Relaxed structures: Cu2CdSiTe4

In Cu2CdSiTe4, one Cd atom in 4 was replaced by Zn, Ga or Ag. All runs used one cell of 32 atoms, in which the atoms and the lattice relaxed.

Zn substituting for Cd in Cu2CdSiTe4 (I-42m), 1 in 4, relaxed in r2SCAN (VASP):
{"group": "I-4m2", "cell": {"a": 8.673, "c": 23.573}, "sites": [["Cd", "2b", 0, 0, 0.5], ["Cd", "2c", 0, 0.5, 0.25], ["Cd", "2d", 0, 0.5, 0.75], ["Cu", "16j", 0.2463, 0.2487, 0.1241], ["Si", "4e", 0, 0, 0.2514], ["Si", "4f", 0, 0.5, 0.501], ["Te", "8i", 0, 0.2283, 0.8166], ["Te", "8i", 0, 0.2315, 0.3185], ["Te", "8i", 0, 0.2609, 0.0636], ["Te", "8i", 0, 0.2703, 0.5679], ["Zn", "2a", 0, 0, 0]]}

Zn substituting for Cd in Cu2CdSiTe4 (I-42m), 1 in 4, relaxed in PBEsol (VASP):
{"group": "I-4m2", "cell": {"a": 8.62, "c": 23.322}, "sites": [["Cd", "2b", 0, 0, 0.5], ["Cd", "2c", 0, 0.5, 0.25], ["Cd", "2d", 0, 0.5, 0.75], ["Cu", "16j", 0.2464, 0.2487, 0.124], ["Si", "4e", 0, 0, 0.2514], ["Si", "4f", 0, 0.5, 0.5009], ["Te", "8i", 0, 0.2299, 0.8174], ["Te", "8i", 0, 0.2331, 0.3192], ["Te", "8i", 0, 0.2593, 0.0642], ["Te", "8i", 0, 0.2688, 0.5685], ["Zn", "2a", 0, 0, 0]]}

Ga substituting for Cd in Cu2CdSiTe4 (I-42m), 1 in 4, spin-polarized, relaxed in r2SCAN (VASP):
{"group": "I-4m2", "cell": {"a": 8.745, "c": 23.381}, "sites": [["Cd", "2b", 0, 0, 0.5], ["Cd", "2c", 0, 0.5, 0.25], ["Cd", "2d", 0, 0.5, 0.75], ["Cu", "16j", 0.2469, 0.2474, 0.1242], ["Ga", "2a", 0, 0, 0], ["Si", "4e", 0, 0, 0.2519], ["Si", "4f", 0, 0.5, 0.5009], ["Te", "8i", 0, 0.2282, 0.8164], ["Te", "8i", 0, 0.2322, 0.3191], ["Te", "8i", 0, 0.2624, 0.0644], ["Te", "8i", 0, 0.2702, 0.568]]}

Ga substituting for Cd in Cu2CdSiTe4 (I-42m), 1 in 4, spin-polarized, relaxed in PBEsol (VASP):
{"group": "I-4m2", "cell": {"a": 8.692, "c": 23.141}, "sites": [["Cd", "2b", 0, 0, 0.5], ["Cd", "2c", 0, 0.5, 0.25], ["Cd", "2d", 0, 0.5, 0.75], ["Cu", "16j", 0.2471, 0.2474, 0.1241], ["Ga", "2a", 0, 0, 0], ["Si", "4e", 0, 0, 0.252], ["Si", "4f", 0, 0.5, 0.5009], ["Te", "8i", 0, 0.2297, 0.8171], ["Te", "8i", 0, 0.2341, 0.3199], ["Te", "8i", 0, 0.2612, 0.0652], ["Te", "8i", 0, 0.2684, 0.5686]]}

Ag substituting for Cd in Cu2CdSiTe4 (I-42m), 1 in 4, relaxed in r2SCAN (VASP):
{"group": "I-4m2", "cell": {"a": 8.706, "c": 23.491}, "sites": [["Ag", "2a", 0, 0, 0], ["Cd", "2b", 0, 0, 0.5], ["Cd", "2c", 0, 0.5, 0.25], ["Cd", "2d", 0, 0.5, 0.75], ["Cu", "16j", 0.2479, 0.2504, 0.124], ["Si", "4e", 0, 0, 0.2501], ["Si", "4f", 0, 0.5, 0.0021], ["Te", "8i", 0, 0.2297, 0.8176], ["Te", "8i", 0, 0.2301, 0.3178], ["Te", "8i", 0, 0.2648, 0.0657], ["Te", "8i", 0, 0.2715, 0.5668]]}

Ag substituting for Cd in Cu2CdSiTe4 (I-42m), 1 in 4, relaxed in PBEsol (VASP):
{"group": "I-4m2", "cell": {"a": 8.642, "c": 23.269}, "sites": [["Ag", "2a", 0, 0, 0], ["Cd", "2b", 0, 0, 0.5], ["Cd", "2c", 0, 0.5, 0.25], ["Cd", "2d", 0, 0.5, 0.75], ["Cu", "16j", 0.2481, 0.2502, 0.124], ["Si", "4e", 0, 0, 0.2502], ["Si", "4f", 0, 0.5, 0.0022], ["Te", "8i", 0, 0.2313, 0.8182], ["Te", "8i", 0, 0.2319, 0.3186], ["Te", "8i", 0, 0.262, 0.0661], ["Te", "8i", 0, 0.2701, 0.5674]]}
